Relaxed structures: Fe14ZnGe

One point defect at a time was put into Fe14ZnGe: Fe vacancy (site 1 of 6); Fe vacancy (site 5 of 6); Fe vacancy (site 6 of 6). The perfect cell has 32 atoms. Its lattice was held, and the atoms relaxed.

Fe14ZnGe (Cmmm), spin-polarized, relaxed in r2SCAN:
{"group": "Cmmm", "cell": {"a": 5.956, "b": 8.019, "c": 8.009}, "sites": [["Fe", "2a", 0, 0, 0], ["Fe", "2b", 0, 0.5, 0], ["Fe", "4e", 0.25, 0.25, 0], ["Fe", "4f", 0.25, 0.25, 0.5], ["Fe", "8n", 0, 0.2493, 0.2532], ["Fe", "8o", 0.2487, 0.5, 0.2451], ["Ge", "2d", 0, 0, 0.5], ["Zn", "2c", 0, 0.5, 0.5]]}

Fe14ZnGe (Cmmm), spin-polarized, relaxed in PBEsol:
{"group": "Cmmm", "cell": {"a": 5.74, "b": 7.889, "c": 7.884}, "sites": [["Fe", "2a", 0, 0, 0], ["Fe", "2b", 0, 0.5, 0], ["Fe", "4e", 0.25, 0.25, 0], ["Fe", "4f", 0.25, 0.25, 0.5], ["Fe", "8n", 0, 0.2509, 0.2514], ["Fe", "8o", 0.249, 0, 0.2449], ["Ge", "2d", 0, 0, 0.5], ["Zn", "2c", 0, 0.5, 0.5]]}

A neutral Fe vacancy (site 1 of 6) in Fe14ZnGe (Cmmm), 32-atom cell, spin-polarized, relaxed in r2SCAN:
{"group": "Immm", "cell": {"a": 5.956, "b": 8.019, "c": 16.018}, "sites": [["Fe", "2b", 0, 0.5, 0.5], ["Fe", "2c", 0, 0, 0.5], ["Fe", "2d", 0, 0.5, 0], ["Fe", "8k", 0.25, 0.25, 0.25], ["Fe", "8l", 0, 0.252, 0.3751], ["Fe", "8l", 0, 0.2533, 0.1283], ["Fe", "8m", 0.2384, 0, 0.1152], ["Fe", "8m", 0.2496, 0, 0.3769], ["Fe", "8n", 0.2396, 0.2425, 0], ["Ge", "4i", 0, 0, 0.2478], ["Zn", "4j", 0, 0.5, 0.2543]]}

A neutral Fe vacancy (site 1 of 6) in Fe14ZnGe (Cmmm), 32-atom cell, spin-polarized, relaxed in PBEsol:
{"group": "Immm", "cell": {"a": 5.74, "b": 7.889, "c": 15.768}, "sites": [["Fe", "2b", 0, 0.5, 0.5], ["Fe", "2c", 0, 0, 0.5], ["Fe", "2d", 0, 0.5, 0], ["Fe", "8k", 0.25, 0.25, 0.25], ["Fe", "8l", 0, 0.2527, 0.3751], ["Fe", "8l", 0, 0.2553, 0.1273], ["Fe", "8m", 0.2366, 0, 0.1154], ["Fe", "8m", 0.2482, 0, 0.377], ["Fe", "8n", 0.2421, 0.2445, 0], ["Ge", "4i", 0, 0, 0.2485], ["Zn", "4j", 0, 0.5, 0.2548]]}

A neutral Fe vacancy (site 5 of 6) in Fe14ZnGe (Cmmm), 32-atom cell, spin-polarized, relaxed in r2SCAN:
31
Lattice="5.9556 0 0 0 -8.0188 0 -2.9778 4.0094 -8.009" pbc="T T T"
Fe 2.978 0.02 -7.98
Fe 2.978 3.991 -7.975
Fe -1.423 2.004 -7.928
Fe 1.423 2.004 -7.928
Fe -1.407 -4.075 -6.051
Fe 1.407 -4.075 -6.051
Fe 0 -1.994 -5.984
Fe 2.978 -2.008 -5.983
Fe -1.436 0.072 -6.05
Fe 1.436 0.072 -6.05
Fe 2.978 2.012 -5.986
Fe -1.437 2.003 -4.09
Fe 1.437 2.003 -4.09
Zn 0 -3.978 -3.957
Ge 2.978 -4.029 -4.032
Fe 1.508 -2.008 -4.004
Fe 4.448 -2.008 -4.004
Ge 0 -0.034 -3.966
Zn 2.978 0.017 -4.029
Fe 2.978 -6.012 -2.081
Fe 0 -6.023 -2.043
Fe 1.49 -4.02 -1.953
Fe 4.466 -4.02 -1.953
Fe 0 -2.002 -1.999
Fe 2.978 -2.009 -2.011
Fe 1.498 0.002 -1.957
Fe 4.458 0.002 -1.957
Fe 2.978 -7.989 -0.027
Fe 1.485 -6.013 -0.004
Fe 4.471 -6.013 -0.004
Fe 2.978 -4.035 -0.023

A neutral Fe vacancy (site 5 of 6) in Fe14ZnGe (Cmmm), 32-atom cell, spin-polarized, relaxed in PBEsol:
31
Lattice="5.7395 0 0 0 -7.8889 0 -2.8698 3.9444 -7.8838" pbc="T T T"
Fe 2.87 -3.948 -7.865
Fe -1.44 -1.972 -7.879
Fe 1.44 -1.972 -7.879
Fe 2.87 0.005 -7.866
Fe -1.39 1.972 -7.816
Fe 1.39 1.972 -7.816
Fe -1.386 0.062 -5.951
Fe 1.386 0.062 -5.951
Fe -1.391 -4.015 -5.945
Fe 1.391 -4.015 -5.945
Fe 0 -1.981 -5.888
Fe 2.87 -1.97 -5.89
Fe 2.87 1.965 -5.921
Fe -1.346 1.969 -4.077
Fe 1.346 1.969 -4.077
Ge 2.87 -3.981 -3.942
Zn 0 -3.899 -3.907
Fe 1.464 -1.975 -3.925
Fe 4.276 -1.975 -3.925
Ge 0 -0.05 -3.915
Zn 2.87 0.036 -3.948
Fe 0 -5.904 -1.994
Fe 2.87 -5.919 -2.037
Fe 0 -1.975 -1.961
Fe 2.87 -1.959 -1.954
Fe 1.442 -3.939 -1.925
Fe 4.298 -3.939 -1.925
Fe 1.428 0.004 -1.925
Fe 4.312 0.004 -1.925
Fe 2.87 -7.858 -0.016
Fe 2.87 -3.973 -0.016

A neutral Fe vacancy (site 6 of 6) in Fe14ZnGe (Cmmm), 32-atom cell, spin-polarized, relaxed in r2SCAN (doubtful: the result may have an error that comes from the set-up or the analysis):
31
Lattice="5.9556 0 0 0 -8.0188 0 -2.9778 4.0094 -8.009" pbc="T T T"
Fe 1.492 -2.034 -7.991
Fe 1.492 2.034 -7.991
Fe -2.917 -4.009 -7.91
Fe -0.067 -4.009 -7.888
Fe 1.509 0 -6.054
Fe 1.497 -4.009 -6.007
Fe 3.031 -2.053 -5.997
Fe -0.034 -2.029 -6.004
Fe -1.495 0 -6.033
Fe -0.034 2.029 -6.004
Fe 3.031 2.053 -5.997
Zn -0.151 -4.009 -4.157
Ge 3.123 -4.009 -4.134
Fe 1.485 -5.933 -4.043
Fe 1.485 -2.086 -4.043
Ge 0.071 0 -3.971
Zn 2.908 0 -3.974
Fe 4.463 -1.917 -3.949
Fe 4.463 1.917 -3.949
Fe 0.006 -6.025 -2.02
Fe 2.965 -6.012 -2.011
Fe 1.469 -4.009 -2.048
Fe 4.473 -4.009 -1.993
Fe 0.006 -1.993 -2.02
Fe 2.965 -2.006 -2.011
Fe 1.499 0 -1.887
Fe 4.452 0 -1.94
Fe 1.487 -5.963 -0.019
Fe 2.994 -4.009 -0.015
Fe 5.94 -4.009 -0.015
Fe 1.487 -2.056 -0.019

A neutral Fe vacancy (site 6 of 6) in Fe14ZnGe (Cmmm), 32-atom cell, spin-polarized, relaxed in PBEsol (doubtful: the result may have an error that comes from the set-up or the analysis):
31
Lattice="5.7395 0 0 0 -7.8889 0 -2.8698 3.9444 -7.8838" pbc="T T T"
Fe 1.439 -1.978 -7.867
Fe 1.439 1.978 -7.867
Fe -2.828 -3.944 -7.808
Fe -0.025 -3.944 -7.818
Fe 1.451 -3.944 -5.963
Fe -1.432 0 -5.951
Fe -0.031 -2.007 -5.91
Fe 2.9 -1.993 -5.893
Fe 1.43 0 -5.941
Fe -0.031 2.007 -5.91
Fe 2.9 1.993 -5.893
Zn -0.092 -3.944 -4.08
Ge 2.969 -3.944 -4.077
Fe 1.426 -5.872 -3.957
Fe 1.426 -2.017 -3.957
Fe 4.302 -1.932 -3.91
Ge 0.013 0 -3.908
Zn 2.84 0 -3.911
Fe 4.302 1.932 -3.91
Fe 0.003 -5.912 -1.972
Fe 2.867 -5.927 -1.974
Fe 1.45 -3.944 -1.994
Fe 4.296 -3.944 -1.971
Fe 0.003 -1.976 -1.972
Fe 2.867 -1.962 -1.974
Fe 1.427 0 -1.876
Fe 4.302 0 -1.889
Fe 1.436 -5.894 -0.006
Fe 2.876 -3.944 -0.015
Fe 5.733 -3.944 -0.009
Fe 1.436 -1.995 -0.006
